AgAuIn4 (P4/mbm)

This crystal was built from AgIn2 (I4/mcm) by making a 2 + 2 superlattice of Ag and Au (001) planes.

r2SCAN: meta-GGA DFT (VASP), gave the structure
PBEsol: plane-wave DFT (VASP), relaxed for itself
PET-MAD-S 1.6: machine-learned potential, relaxed for itself

Computing times, on virtual CPUs of a shared Intel Xeon server
Method | k-points | One run
r2SCAN (VASP) | 4×4×3 | not given
r2SCAN (GPAW) | 4×4×3 | 28 min on 8 CPUs
PBEsol (VASP) | 4×4×3 | not given
PET-MAD-S 1.6 | n/a | under 1 s on 1 CPU
One run is the wall time to compute the 24-atom cell from scratch, at fixed geometry with those k-points, plus any analysis of its bands, orbitals and charges, which differs between methods.

In a related crystal, the density of states within 0.4 eV of E_F still moved on a denser k-mesh. The density of states is a broadened average over interpolated bands, and can be 20% or more from the value at the Fermi level itself.

Tetragonal, P4/mbm (No. 127), with a = 6.872 Å, c = 11.333 Å
Au 4e (0, 0, 0.1267)
Ag 4e (0, 0, 0.3764)
In 8k (0.346, 0.154, 0.2483), 4g (0.152, 0.348, 0), 4h (0.156, 0.344, 1/2)

At 0 K, PET-MAD-S 1.6 finds no imaginary vibration at the zone centre.

Method | Formation energy (eV/atom) | Volume per atom (Å³) | Bulk modulus (GPa) | Density of states within 0.4 eV of E_F (states/eV per atom)
r2SCAN | −0.127 | 22.30 | n/a | 0.33
PBEsol | −0.126 | 21.67 | n/a | 0.34
PET-MAD-S 1.6 | −0.104 | 22.45 | 56 | n/a

It has no band gap in r2SCAN.